Relaxed structures: SiGe

In SiGe, one Si atom in 16 was replaced by Al, In or Sn. All runs used one cell of 32 atoms, in which the atoms and the lattice relaxed.

Al substituting for Si in SiGe (F-43m), 1 in 16, relaxed in PBEsol (GPAW):
{"group": "I-43m", "cell": {"a": 11.136}, "sites": [["Al", "2a", 0, 0, 0], ["Ge", "8c", 0.1272, 0.1272, 0.8728], ["Ge", "24g", 0.1241, 0.1241, 0.3744], ["Si", "6b", 0, 0, 0.5], ["Si", "24g", 0.0015, 0.2508, 0.7492]]}

In substituting for Si in SiGe (F-43m), 1 in 16, relaxed in PBEsol (GPAW):
{"group": "I-43m", "cell": {"a": 11.172}, "sites": [["Ge", "8c", 0.1323, 0.1323, 0.8677], ["Ge", "24g", 0.1234, 0.1234, 0.3745], ["In", "2a", 0, 0, 0], ["Si", "6b", 0, 0, 0.5], ["Si", "24g", 0.0013, 0.2521, 0.7479]]}

Sn substituting for Si in SiGe (F-43m), 1 in 16, relaxed in PBEsol (GPAW):
{"group": "I-43m", "cell": {"a": 11.178}, "sites": [["Ge", "8c", 0.1334, 0.1334, 0.8666], ["Ge", "24g", 0.1236, 0.1236, 0.3749], ["Si", "6b", 0, 0, 0.5], ["Si", "24g", 0.0003, 0.2524, 0.7476], ["Sn", "2a", 0, 0, 0]]}
